Relaxed structures from a DFT study of interstitial F in CeO2 (Fm-3m)

They can include metastable forms and reference structures, such as a clean host or a free molecule. Learned potentials proposed many of the starting structures, and made any amorphous part.

A periodic cell (Ce39FO78, atomic moments summing to 0.9 μB), relaxed in r2SCAN:
118
Lattice="-8.1565 5.4377 8.1565 -8.1565 -8.1565 5.4377 8.1565 5.4377 8.1565" pbc="T T T"
O -1.354 -1.366 1.354
Ce -2.711 -0.01 2.711
O -4.015 1.295 4.014
O -4.081 -4.078 4.078
O -4.084 -1.368 4.083
O -1.358 -1.362 4.075
O -1.349 1.365 4.087
O 1.361 1.359 4.079
Ce -8.164 -8.147 5.445
Ce -5.438 -5.443 5.435
Ce -2.726 -2.716 5.434
Ce -5.438 0.04 5.44
Ce -0.004 0.008 5.434
F -5.436 2.719 5.438
Ce -2.757 2.719 5.438
Ce 2.719 2.719 5.438
O -6.797 -6.797 6.801
O -6.798 -4.082 6.796
O -4.078 -4.082 6.797
O -6.789 -1.369 6.789
O -4.087 -1.37 6.789
O -1.363 -1.354 6.792
O -1.35 1.368 6.791
O 1.362 1.361 6.798
O -1.348 4.073 6.79
O 1.361 4.078 6.795
O 4.077 4.079 6.796
O -6.862 1.296 6.861
O -4.013 1.296 6.862
O -6.86 4.143 6.861
O -4.014 4.143 6.861
Ce -5.438 -2.715 8.146
Ce -5.438 2.719 8.117
Ce -0.004 2.718 8.149
Ce -8.161 -5.436 8.164
Ce -8.163 -0.006 8.165
Ce -2.713 -0.006 8.166
O -9.507 -4.087 9.522
O -6.794 -4.079 9.515
O -4.082 -4.079 9.515
O -9.52 -1.364 9.522
O -6.799 -1.364 9.516
O -4.077 -1.363 9.517
O -1.355 -1.365 9.521
O -9.52 1.356 9.517
O -6.79 1.365 9.527
O -4.086 1.365 9.525
O -1.356 1.356 9.518
O 1.359 1.363 9.516
O -6.79 4.07 9.526
O -4.086 4.071 9.526
O -1.365 4.071 9.51
O 1.36 4.079 9.513
O 4.078 4.079 9.511
Ce -8.161 -2.727 10.879
Ce -2.715 -2.727 10.879
Ce -10.883 -0.003 10.879
Ce -5.438 0.003 10.869
Ce 0.007 -0.003 10.879
Ce -8.151 2.716 10.873
Ce -2.725 2.716 10.872
Ce 2.719 2.724 10.878
Ce -5.438 5.429 10.873
Ce -0.008 5.428 10.868
O -9.514 -1.357 12.237
O -6.797 -1.358 12.232
O -4.079 -1.359 12.231
O -1.361 -1.357 12.238
O -12.242 -1.35 12.231
O -9.516 1.36 12.235
O -6.797 1.359 12.235
O -4.078 1.359 12.235
O -1.36 1.359 12.234
O 1.362 1.36 12.235
O -6.796 4.077 12.239
O -4.079 4.077 12.238
O -1.361 4.076 12.232
O 1.366 4.069 12.239
O 1.296 6.733 12.172
O -4.08 6.797 12.236
O -1.371 6.802 12.242
Ce -10.868 -2.709 13.602
Ce -5.438 -2.71 13.596
Ce -8.151 0.003 13.597
Ce -2.725 0.003 13.597
Ce -5.438 2.716 13.6
Ce 0.007 2.721 13.59
Ce -2.715 5.446 13.59
Ce 0.039 8.156 13.594
O -6.789 -1.352 14.943
O -4.086 -1.351 14.943
O -6.79 1.354 14.944
O -4.086 1.354 14.943
O -1.356 4.083 14.947
O -1.369 6.806 14.948
O -1.37 9.51 14.945
O -12.236 -1.36 14.957
O -9.51 -1.352 14.96
O -1.365 -1.352 14.959
O -9.52 1.363 14.951
O -1.356 1.363 14.952
O -6.799 4.082 14.953
O -4.077 4.083 14.954
O -4.081 6.798 14.954
Ce -10.872 0.001 16.32
Ce -8.163 2.725 16.304
Ce -2.713 2.725 16.304
Ce -5.438 5.434 16.323
Ce -2.715 8.155 16.305
Ce -5.438 0 16.352
O -6.862 1.423 17.608
O -4.014 1.423 17.608
O -9.526 1.351 17.679
O -6.789 4.089 17.681
O -4.087 4.089 17.68
O -4.078 6.801 17.673
Ce -5.438 2.679 19.03
O -6.791 4.087 20.386

A periodic cell (Ce20FO40, charge +3), relaxed in r2SCAN:
61
Lattice="-2.7188 5.4377 8.1565 8.1565 5.4377 2.7188 -8.1565 5.4377 -2.7188" pbc="T T T"
O -4.08 4.026 -1.348
O -6.76 6.744 -1.347
O -4.051 6.729 -1.313
Ce -2.725 2.659 -0.037
Ce -5.442 5.34 0.021
Ce -2.651 8.025 0.023
Ce 0.025 10.796 0.009
O -1.358 4.035 1.29
O 1.37 4.063 1.347
O -4.06 4.02 1.369
O -6.846 6.667 1.352
O -4.115 6.746 1.418
O -1.362 6.734 1.382
O 1.332 6.765 1.364
O -1.37 9.482 1.391
O 1.35 9.457 1.385
O 4.086 4.008 1.543
O -4.145 9.526 1.552
Ce 0.026 2.705 2.678
Ce -2.681 5.321 2.677
Ce 2.65 5.469 2.668
Ce -5.678 7.922 2.675
O -4.734 10.124 2.732
Ce -2.507 10.995 2.731
Ce -0.009 8.109 2.754
O -4.139 9.479 3.883
O -1.361 4.037 4.035
O 1.329 3.964 4.047
O 4.132 6.784 4.043
O -1.394 6.745 4.116
O 1.357 6.716 4.087
F -4.108 6.776 4.117
O 6.86 6.783 4.057
O -6.853 9.375 4.092
O 1.363 9.417 4.137
O -9.534 9.456 4.074
O -1.377 9.482 4.134
O -4.023 12.224 4.128
O -1.307 12.223 4.084
Ce 0.009 5.351 5.441
Ce -2.713 13.552 5.441
Ce 2.752 8.085 5.465
Ce -0.011 10.752 5.486
Ce -5.498 10.863 5.505
Ce -2.59 8.054 5.556
O -4.056 9.44 6.649
O -4.054 6.697 6.778
O -1.329 6.728 6.824
O 1.383 6.689 6.832
O -1.34 9.411 6.835
O 4.078 9.524 6.818
O -1.369 12.15 6.798
O 1.355 12.083 6.802
O -4.099 12.16 6.841
O 1.373 9.398 6.908
Ce -2.713 10.82 8.137
Ce 0.023 8.073 8.221
Ce -0.027 13.537 8.16
Ce 2.678 10.718 8.266
O 4.064 9.408 9.549
O 1.338 12.164 9.496

A periodic cell (Ce20FO40, charge +3), relaxed in HSE06:
61
Lattice="-2.7188 5.4377 8.1565 8.1565 5.4377 2.7188 -8.1565 5.4377 -2.7188" pbc="T T T"
O -6.792 6.816 -1.402
Ce -2.762 2.697 -0.057
Ce -5.441 5.454 -0.039
Ce -2.68 8.126 -0.005
O -4.088 4.1 1.305
O -1.378 4.071 1.313
O 1.349 4.113 1.318
O -1.37 6.772 1.327
O -6.789 6.862 1.32
O 1.296 6.857 1.342
O -4.095 9.564 1.264
O -4.072 6.841 1.357
O 3.989 6.759 1.377
O -1.392 9.52 1.364
O 1.307 9.545 1.362
Ce -5.408 8.313 2.415
Ce -2.682 5.346 2.595
Ce -0.008 2.724 2.66
Ce 2.667 5.514 2.677
Ce -0.079 8.197 2.704
Ce -2.758 10.936 2.699
O -1.347 4.104 4.018
O 1.351 4.155 4.037
F -6.859 9.583 3.994
O -4.089 9.633 3.99
O -1.568 6.82 4.054
O 4.005 6.84 4.079
O 6.766 6.817 4.062
O -4.356 6.915 4.115
O 1.221 6.862 4.056
O -1.363 9.547 4.094
O -9.52 9.58 4.063
O 1.337 9.571 4.062
O -1.362 12.246 4.053
O -4.086 12.325 4.084
O -5.494 7.528 4.709
Ce -0.037 10.846 5.335
Ce -0.12 5.565 5.357
Ce 2.685 8.191 5.431
Ce -5.379 10.964 5.439
Ce -2.67 13.617 5.398
Ce -2.707 8.261 5.492
O -1.366 6.873 6.748
O -6.848 9.507 6.713
O -4.081 6.757 6.815
O 1.35 6.8 6.776
O -4.094 9.526 6.758
O -1.376 9.554 6.758
O 1.341 9.56 6.798
O 4.095 9.586 6.791
O -6.748 12.221 6.79
O -4.009 12.228 6.769
O -1.228 12.269 6.778
O 1.512 12.39 6.833
Ce -2.751 5.485 8.144
Ce 0.003 8.155 8.137
Ce -2.704 10.882 8.131
Ce 2.707 10.682 8.286
Ce -0.161 13.65 8.253
O 1.362 9.472 9.5
O 4.073 9.472 9.52

A periodic cell (Ce20FO40, charge +1), relaxed in HSE06:
61
Lattice="-2.7188 5.4377 8.1565 8.1565 5.4377 2.7188 -8.1565 5.4377 -2.7188" pbc="T T T"
O -6.783 6.846 -1.382
O -2.181 5.021 -0.545
Ce -2.75 2.734 0.039
Ce -5.44 5.475 -0.033
Ce 0.096 5.474 0.102
Ce -2.767 8.276 0.05
O -4.073 4.114 1.343
O 1.413 4.145 1.349
O -4.057 6.857 1.329
O -1.32 6.865 1.334
O 4.101 4.125 1.392
O -6.774 6.823 1.364
O 1.376 6.833 1.375
O 4.107 6.82 1.396
O -4.078 9.569 1.38
O -1.407 9.566 1.365
O 1.285 9.574 1.353
O -1.245 4.047 1.492
Ce 0.037 2.743 2.721
Ce -2.698 5.484 2.666
Ce 2.738 5.493 2.739
Ce -5.431 8.186 2.719
Ce 0.012 8.23 2.703
Ce -2.719 10.933 2.752
O -4.045 6.827 4.049
O -1.352 6.856 4.046
O -6.782 9.582 4.036
O 1.38 4.115 4.064
O -1.34 4.16 4.101
O 6.779 6.815 4.066
O 1.37 6.85 4.078
O 4.088 6.857 4.101
O -4.074 9.537 4.102
O -9.504 9.566 4.055
O -1.343 9.567 4.082
O 1.374 9.564 4.079
O -4.093 12.278 4.106
O -1.346 12.309 4.085
Ce -5.537 10.916 5.346
Ce 0.023 5.489 5.41
Ce -2.643 8.132 5.362
Ce 2.726 8.216 5.44
Ce -2.638 13.739 5.363
Ce 0.009 10.92 5.456
O -6.957 9.494 6.689
F -3.998 12.456 6.725
O -1.349 6.835 6.752
O 1.356 6.839 6.782
O -4.058 6.91 6.771
O -1.365 9.539 6.803
O -4.081 9.626 6.803
O 1.376 9.566 6.809
O 4.121 9.571 6.77
O -6.781 12.301 6.753
O -1.376 12.262 6.813
O 1.372 12.284 6.804
Ce -2.735 5.495 8.143
Ce 0.014 8.207 8.149
Ce -0.021 13.629 8.143
Ce 2.738 10.935 8.17
O 4.088 9.609 9.508

A periodic cell (Ce20FO40, net moment 1 μB), relaxed in HSE06:
61
Lattice="-2.7188 5.4377 8.1565 8.1565 5.4377 2.7188 -8.1565 5.4377 -2.7188" pbc="T T T"
O -6.815 6.837 -1.388
Ce 0.004 0.027 0.024
Ce -2.712 2.721 0.001
Ce -5.422 5.42 -0.005
Ce -0.005 5.446 0.001
Ce -2.721 8.137 -0.01
O -1.34 4.053 1.34
O 1.359 4.093 1.338
O -6.69 6.712 1.28
O -4.072 4.066 1.365
O -4.049 6.806 1.363
O -1.344 6.788 1.35
O 1.38 6.826 1.401
O -4.073 9.503 1.359
O -1.377 9.504 1.354
O 1.362 9.531 1.384
F -8.322 7.994 2.549
Ce -2.79 10.797 2.649
Ce 0.05 2.77 2.692
Ce -2.721 5.462 2.714
Ce 2.715 5.458 2.698
Ce -5.476 8.125 2.706
Ce 0.009 8.166 2.735
O 1.413 4.113 4.01
O -1.418 4.226 4.018
O -4.097 9.485 4.042
O -4.078 6.787 4.086
O 1.345 6.79 4.101
O 4.068 6.776 4.06
O 6.788 6.791 4.143
O -1.361 6.883 4.075
O -6.789 9.535 4.088
O 1.351 9.484 4.118
O -9.573 9.56 4.145
O -1.367 9.603 4.073
O -4.02 12.213 4.068
O -1.361 12.264 4.08
Ce -0.005 5.427 5.426
Ce 2.728 8.141 5.443
Ce -2.706 8.167 5.433
Ce -5.434 10.868 5.427
Ce 0.043 10.852 5.48
Ce -2.737 13.649 5.491
O -4.064 6.813 6.83
O -1.333 6.793 6.773
O 1.389 6.794 6.798
O -6.786 9.496 6.788
O -4.069 9.535 6.773
O -1.327 9.49 6.774
O 1.363 9.511 6.801
O 4.066 9.489 6.829
O -6.806 12.219 6.792
O 1.401 12.18 6.833
O -4.105 12.274 6.777
O -1.436 12.165 6.908
Ce 0.006 8.146 8.143
Ce -0.014 13.593 8.147
Ce 2.732 10.871 8.175
O 1.364 9.508 9.514
O 4.079 9.525 9.522
O 1.366 12.242 9.507

A periodic cell (Ce20FO40, charge -1), relaxed in HSE06:
61
Lattice="-2.7188 5.4377 8.1565 8.1565 5.4377 2.7188 -8.1565 5.4377 -2.7188" pbc="T T T"
O -4.079 4.067 -1.357
O -6.81 6.805 -1.375
Ce -0.004 0.012 0.009
Ce -2.72 2.719 -0.003
Ce -5.433 5.425 -0.015
Ce -0.004 5.424 0.008
Ce -2.718 8.156 -0.003
O 1.347 4.069 1.343
O -6.736 6.731 1.288
O -4.083 4.077 1.357
O -1.359 4.066 1.352
O -4.072 6.808 1.357
O -1.359 6.795 1.361
O 1.371 6.806 1.368
O 4.078 6.807 1.362
O -4.072 9.505 1.356
O -1.358 9.515 1.361
O 1.372 9.506 1.369
Ce -2.733 5.45 2.712
Ce 2.723 5.45 2.702
F -8.152 8.156 2.713
Ce -5.483 8.155 2.712
Ce 0.01 8.156 2.731
Ce -2.731 10.86 2.713
Ce -0.003 2.717 2.761
O -1.427 4.142 4.015
O 1.421 4.143 4.007
O -1.428 12.17 4.015
O -4.065 6.805 4.064
O -1.347 6.803 4.082
O 1.353 6.803 4.088
O 4.075 6.796 4.076
O 6.796 6.807 4.069
O -4.067 9.505 4.065
O -1.346 9.508 4.082
O 1.353 9.507 4.089
O -9.576 9.577 4.143
O -6.729 9.581 4.136
O -4.09 12.242 4.087
Ce 0 5.394 5.435
Ce -2.703 8.157 5.425
Ce 2.704 8.155 5.447
Ce -5.424 10.889 5.44
Ce 0 10.917 5.435
Ce -2.677 13.593 5.439
O -4.075 6.797 6.794
O -1.353 6.801 6.781
O 1.347 6.803 6.788
O -4.075 9.515 6.794
O -1.353 9.508 6.782
O 1.346 9.509 6.787
O 4.066 9.506 6.807
O -6.797 12.234 6.79
O -4.083 12.246 6.794
O -1.418 12.17 6.862
O 1.429 12.171 6.855
Ce -0.011 8.155 8.139
Ce 0.004 13.593 8.111
Ce 2.731 10.861 8.158
O 1.358 9.514 9.509
O 4.073 9.505 9.512

A periodic cell (Ce20FO40, net moment 1 μB), relaxed in HSE06:
61
Lattice="-2.7188 5.4377 8.1565 8.1565 5.4377 2.7188 -8.1565 5.4377 -2.7188" pbc="T T T"
O -6.835 6.818 -1.379
O -4.088 6.809 -1.35
O -4.089 4.066 -1.334
Ce -2.716 2.739 -0.007
Ce -5.443 5.413 0
Ce 0.007 5.442 0.006
Ce -2.724 8.151 0.01
O -1.343 4.04 1.332
O -6.738 6.655 1.295
O 1.391 6.825 1.338
O -4.148 9.518 1.348
O -4.075 4.083 1.371
O 1.366 4.099 1.417
O -4.06 6.815 1.381
O -1.339 6.778 1.37
O -1.395 9.497 1.373
O 1.349 9.52 1.361
Ce 2.784 5.518 2.648
F -7.998 8.311 2.558
Ce -0.052 2.66 2.701
Ce -2.723 5.427 2.714
Ce 8.132 5.438 2.73
Ce 0.004 8.145 2.733
Ce -2.751 10.848 2.717
Ce -5.421 8.1 2.761
O -1.471 4.145 4.005
O -1.427 12.187 4.014
O 1.355 4.05 4.074
O 1.359 6.713 4.069
O -4.06 6.786 4.077
O -1.345 6.822 4.108
O 4.08 6.808 4.058
O 6.781 6.79 4.076
O 1.352 9.435 4.085
O -4.06 9.476 4.065
O -1.349 9.519 4.1
O -9.565 9.581 4.12
O -4.108 12.217 4.079
O -6.728 9.6 4.18
Ce 2.697 8.145 5.442
Ce -2.711 8.168 5.447
Ce 0.008 10.887 5.43
Ce -2.711 13.594 5.425
Ce -0.046 5.46 5.478
Ce -5.442 10.889 5.454
O -4.081 6.804 6.8
O -1.365 6.808 6.797
O 1.316 6.83 6.792
O -4.077 9.533 6.788
O -1.361 9.525 6.822
O 1.333 9.521 6.788
O 4.037 9.484 6.812
O -1.368 12.226 6.801
O 1.428 12.196 6.847
O -4.072 12.252 6.807
Ce 2.742 10.851 8.149
Ce 0.005 13.627 8.114
Ce -0.013 8.173 8.169
O 1.372 9.536 9.507
O 4.077 9.505 9.521
O 1.357 12.244 9.513

A periodic cell (Ce20FO40, charge +2, net moment 1 μB), relaxed in HSE06:
61
Lattice="-2.7188 5.4377 8.1565 8.1565 5.4377 2.7188 -8.1565 5.4377 -2.7188" pbc="T T T"
O -6.774 6.733 -1.307
O -4.023 6.728 -1.291
F -4.011 3.98 -1.236
Ce -5.5 5.441 0.097
Ce -0.007 5.359 0.086
Ce -2.695 8.147 0.054
Ce 0 10.844 0.061
Ce -2.651 2.612 0.155
O -1.35 4.004 1.429
O 4.085 4.029 1.422
O -4.078 4.057 1.382
O -1.379 6.749 1.405
O 1.337 6.708 1.423
O -6.761 6.773 1.403
O -4.099 6.771 1.43
O 4.047 6.755 1.442
O -4.045 9.46 1.417
O -1.341 9.492 1.413
O 1.376 4.013 1.457
O 1.368 9.424 1.468
Ce -5.354 8.065 2.727
Ce 0.028 2.698 2.803
Ce -2.72 5.409 2.758
Ce 2.74 5.373 2.807
Ce -0.014 8.156 2.766
Ce -2.701 10.837 2.796
O -1.338 4.115 4.118
O -4.07 6.784 4.136
O -1.363 6.814 4.115
O 1.344 6.789 4.106
O -9.578 9.417 4.109
O -4.158 9.527 4.138
O -1.398 9.515 4.149
O 1.394 4.055 4.207
O 4.111 6.749 4.165
O 6.825 6.744 4.161
O 1.341 9.52 4.159
O -4.004 12.236 4.166
O -1.316 12.249 4.156
O -6.881 9.577 4.283
O -7.843 10.287 4.92
Ce -0.04 5.534 5.369
Ce -2.738 8.155 5.519
Ce 2.723 8.174 5.486
Ce -0.001 10.852 5.514
Ce -5.264 11.02 5.527
Ce -2.692 13.606 5.46
O -1.381 6.791 6.811
O 1.467 6.898 6.809
O 4.088 9.506 6.837
O -4.034 12.256 6.843
O -4.089 6.794 6.897
O -4.082 9.536 6.87
O -1.357 9.468 6.881
O 1.358 9.562 6.874
O -1.352 12.16 6.893
O 1.353 12.274 6.854
Ce 0.025 8.128 8.204
Ce 2.721 10.857 8.218
Ce -0.115 13.373 8.266
O 4.077 9.527 9.566

A periodic cell (Ce20FO40, charge +3), relaxed in DD-RSH-CAM:
61
Lattice="-2.7188 5.4377 8.1565 8.1565 5.4377 2.7188 -8.1565 5.4377 -2.7188" pbc="T T T"
O -6.793 6.812 -1.4
Ce -2.767 2.696 -0.062
Ce -0.034 0.048 -0.004
Ce -5.438 5.454 -0.031
Ce -2.682 8.127 -0.006
O -4.085 4.1 1.3
O -1.38 4.089 1.313
O 1.346 4.113 1.32
O -1.365 6.782 1.323
O -6.8 6.857 1.321
O 1.303 6.857 1.336
O -4.094 9.561 1.261
O -4.071 6.843 1.365
O 3.994 6.765 1.384
O -1.392 9.527 1.363
O 1.312 9.536 1.373
Ce -5.403 8.313 2.415
Ce -2.671 5.336 2.588
Ce -0.01 2.723 2.658
Ce 2.668 5.508 2.675
Ce -0.078 8.195 2.703
Ce -2.757 10.939 2.693
O -1.349 4.096 4.022
O 1.353 4.144 4.045
F -6.857 9.589 3.992
O -4.086 9.634 3.989
O -1.37 12.242 4.049
O -1.559 6.811 4.054
O 4.012 6.83 4.08
O 6.772 6.832 4.054
O -4.367 6.921 4.124
O 1.229 6.851 4.05
O -1.355 9.544 4.096
O -9.521 9.575 4.072
O 1.337 9.563 4.064
O -4.085 12.326 4.08
O -5.499 7.531 4.71
Ce -0.049 10.836 5.328
Ce -0.129 5.567 5.354
Ce 2.689 8.189 5.426
Ce -5.374 10.971 5.441
Ce -2.673 13.616 5.398
Ce -2.699 8.259 5.494
O -6.845 9.516 6.713
O -4.076 6.761 6.812
O 1.35 6.806 6.775
O -1.369 6.87 6.75
O -4.091 9.523 6.76
O -1.384 9.547 6.757
O 1.34 9.561 6.793
O 4.092 9.588 6.787
O -6.757 12.227 6.79
O -4.018 12.223 6.763
O -1.232 12.267 6.776
O 1.51 12.401 6.841
Ce 0.002 8.156 8.14
Ce -2.7 10.886 8.128
Ce 2.705 10.681 8.291
Ce -0.165 13.655 8.258
O 1.361 9.475 9.496
O 4.069 9.477 9.52

A periodic cell (Ce20FO40, charge +1), relaxed in DD-RSH-CAM:
61
Lattice="-2.7188 5.4377 8.1565 8.1565 5.4377 2.7188 -8.1565 5.4377 -2.7188" pbc="T T T"
O -6.787 6.861 -1.368
O -2.161 5.017 -0.565
Ce -2.753 2.739 0.044
Ce -5.441 5.476 -0.032
Ce 0.098 5.471 0.107
Ce -2.78 8.285 0.061
O -4.068 4.12 1.344
O 1.406 4.157 1.341
O -4.054 6.859 1.331
O -1.313 6.859 1.34
O 4.097 4.123 1.391
O -6.767 6.811 1.374
O 1.386 6.845 1.368
O 4.114 6.818 1.403
O -4.082 9.573 1.371
O -1.414 9.561 1.363
O 1.275 9.582 1.36
O -1.256 4.046 1.495
Ce 0.032 2.745 2.72
Ce -2.702 5.481 2.66
Ce 2.735 5.495 2.737
Ce -5.432 8.18 2.718
Ce 0.013 8.24 2.7
Ce -2.718 10.929 2.755
O -4.053 6.814 4.046
O -6.776 9.591 4.036
O 1.372 4.106 4.06
O -1.34 4.169 4.111
O 1.367 6.842 4.075
O 6.776 6.812 4.053
O -1.365 6.868 4.057
O 4.086 6.863 4.103
O -9.493 9.545 4.065
O -4.071 9.527 4.085
O -1.335 9.575 4.076
O 1.382 9.559 4.079
O -4.09 12.264 4.108
O -1.344 12.315 4.071
Ce -5.545 10.915 5.344
Ce 0.027 5.489 5.414
Ce -2.637 8.124 5.356
Ce 2.725 8.218 5.44
Ce -2.63 13.743 5.358
Ce 0.01 10.919 5.46
O -6.959 9.494 6.698
F -4.01 12.479 6.73
O -1.344 6.818 6.763
O 1.358 6.846 6.784
O -4.056 6.907 6.767
O -1.351 9.527 6.795
O -4.069 9.619 6.792
O 1.382 9.573 6.809
O 4.122 9.558 6.768
O -1.392 12.241 6.804
O -6.785 12.296 6.751
O 1.361 12.299 6.815
Ce -2.741 5.493 8.145
Ce 0.017 8.21 8.148
Ce -0.02 13.632 8.148
Ce 2.74 10.937 8.177
O 4.091 9.623 9.508

A periodic cell (Ce20FO40, net moment 1 μB), relaxed in DD-RSH-CAM:
61
Lattice="-2.7188 5.4377 8.1565 8.1565 5.4377 2.7188 -8.1565 5.4377 -2.7188" pbc="T T T"
O -6.816 6.764 -1.394
O -4.07 6.83 -1.354
Ce -2.726 2.712 -0.006
Ce -5.44 5.417 -0.036
Ce 0.007 5.41 0.025
Ce -2.715 8.177 0.008
O 1.337 4.036 1.307
O -4.095 4.053 1.316
O -6.732 6.765 1.284
O -1.372 4.079 1.369
O 4.067 4.109 1.365
O -4.079 6.777 1.352
O -1.361 6.812 1.354
O 1.37 6.771 1.381
O 4.067 6.841 1.365
O -4.052 9.464 1.374
O -1.343 9.541 1.357
O 1.387 9.461 1.381
Ce 0.005 2.718 2.735
Ce -2.729 5.44 2.701
Ce 2.726 5.428 2.713
Ce 8.138 5.445 2.714
Ce -5.417 8.094 2.654
Ce -0.007 8.164 2.727
Ce -2.729 10.881 2.724
F -7.994 8.309 2.881
O -1.408 4.125 4.036
O 1.421 4.15 3.954
O -4.064 6.84 4.041
O -1.358 6.794 4.071
O 1.322 6.827 4.104
O 4.056 6.766 4.089
O 6.771 6.824 4.085
O -6.801 9.463 4.066
O -1.395 9.506 4.062
O 1.329 9.53 4.093
O -9.623 9.605 4.142
O -4.142 9.555 4.099
O -1.359 12.208 4.068
O -4.051 12.281 4.097
Ce -0.05 5.458 5.386
Ce 2.699 8.144 5.442
Ce -2.726 8.175 5.42
Ce 0.006 10.894 5.44
Ce -2.663 13.63 5.439
Ce -5.347 10.972 5.52
O -6.777 9.541 6.723
O 1.374 6.693 6.804
O -4.081 6.788 6.787
O -1.346 6.84 6.752
O 1.355 9.409 6.796
O -4.053 9.516 6.822
O -1.339 9.539 6.762
O 4.072 9.54 6.782
O 1.416 12.065 6.841
O -4.085 12.23 6.788
O -1.415 12.21 6.868
Ce -0.014 8.148 8.135
Ce 2.722 10.845 8.147
Ce -0.044 13.53 8.177
O 4.052 9.484 9.508

A periodic cell (Ce20FO40, charge -1), relaxed in DD-RSH-CAM:
61
Lattice="-2.7188 5.4377 8.1565 8.1565 5.4377 2.7188 -8.1565 5.4377 -2.7188" pbc="T T T"
O -6.811 6.804 -1.376
Ce -0.005 0.013 0.011
Ce -2.719 2.718 -0.002
Ce -5.432 5.423 -0.017
Ce -0.005 5.423 0.011
Ce -2.719 8.156 -0.002
O 1.346 4.07 1.342
O -6.74 6.733 1.288
O -4.084 4.079 1.358
O -1.364 4.065 1.355
O -4.076 6.809 1.352
O -1.358 6.794 1.362
O 1.373 6.805 1.369
O -4.075 9.503 1.351
O -1.358 9.516 1.363
O 1.374 9.508 1.369
Ce -2.733 5.451 2.711
Ce 2.725 5.451 2.702
F -8.153 8.156 2.713
Ce -5.482 8.156 2.709
Ce 0.013 8.155 2.732
Ce -2.733 10.86 2.711
Ce -0.008 2.718 2.76
O -1.427 4.14 4.019
O 1.417 4.139 4.007
O -1.428 12.173 4.02
O -4.064 6.803 4.062
O -1.346 6.803 4.082
O 1.353 6.802 4.088
O 4.073 6.795 4.077
O 6.793 6.808 4.073
O -4.065 9.507 4.063
O -1.346 9.509 4.082
O 1.352 9.508 4.089
O -9.572 9.575 4.143
O -6.729 9.578 4.131
O -4.092 12.241 4.089
Ce 0 5.392 5.435
Ce -2.703 8.155 5.422
Ce 2.702 8.155 5.447
Ce -5.423 10.889 5.44
Ce 0 10.919 5.435
Ce -2.677 13.594 5.442
O -4.073 6.795 6.793
O -1.352 6.801 6.781
O 1.346 6.803 6.788
O -6.792 9.503 6.797
O -4.073 9.517 6.793
O -1.353 9.508 6.782
O 1.346 9.51 6.787
O 4.064 9.507 6.809
O -6.798 12.232 6.789
O -4.08 12.247 6.799
O -1.414 12.172 6.861
O 1.428 12.173 6.851
Ce -0.013 8.155 8.137
Ce 0.008 13.594 8.111
Ce 2.733 10.861 8.159
O 1.358 9.516 9.508
O 4.076 9.503 9.517
O 1.364 12.246 9.515

A periodic cell (Ce20FO40, net moment 1 μB), relaxed in DD-RSH-CAM:
61
Lattice="-2.7188 5.4377 8.1565 8.1565 5.4377 2.7188 -8.1565 5.4377 -2.7188" pbc="T T T"
O -6.836 6.83 -1.374
O -4.088 6.795 -1.356
O -4.08 4.052 -1.336
Ce -2.712 2.74 -0.005
Ce -5.442 5.412 -0.003
Ce 0.007 5.444 0.009
Ce -2.724 8.151 0.007
O -1.345 4.033 1.333
O -6.748 6.644 1.3
O 1.385 6.836 1.334
O -4.148 9.533 1.339
O -4.073 4.099 1.37
O 1.371 4.109 1.416
O -4.07 6.832 1.375
O -1.348 6.77 1.376
O 4.071 6.796 1.363
O -1.397 9.496 1.372
O 1.351 9.533 1.364
Ce 2.797 5.532 2.63
F -7.995 8.312 2.558
Ce -0.065 2.654 2.705
Ce -2.721 5.429 2.714
Ce 8.136 5.44 2.73
Ce 0.003 8.145 2.734
Ce -2.753 10.848 2.721
Ce -5.421 8.094 2.766
O -1.475 4.148 4.012
O -1.43 12.194 4.016
O 1.353 4.039 4.074
O 1.363 6.707 4.062
O -4.058 6.777 4.07
O -1.339 6.825 4.112
O 4.082 6.82 4.063
O 6.787 6.784 4.08
O 1.356 9.424 4.083
O -4.057 9.466 4.059
O -1.345 9.524 4.103
O -9.561 9.569 4.124
O -4.111 12.208 4.088
O -6.732 9.605 4.178
Ce 2.695 8.145 5.448
Ce -2.707 8.166 5.444
Ce 0.005 10.891 5.433
Ce -2.707 13.593 5.43
Ce -0.053 5.459 5.485
Ce -5.441 10.888 5.453
O -4.083 6.809 6.799
O -1.365 6.797 6.797
O 1.314 6.835 6.786
O -4.078 9.539 6.785
O -1.369 9.512 6.828
O 1.331 9.53 6.782
O 4.03 9.481 6.816
O -1.367 12.215 6.799
O 1.431 12.205 6.849
O -4.068 12.259 6.818
Ce 2.742 10.846 8.147
Ce 0.004 13.631 8.104
Ce -0.014 8.173 8.165
O 1.378 9.526 9.497
O 4.083 9.513 9.523
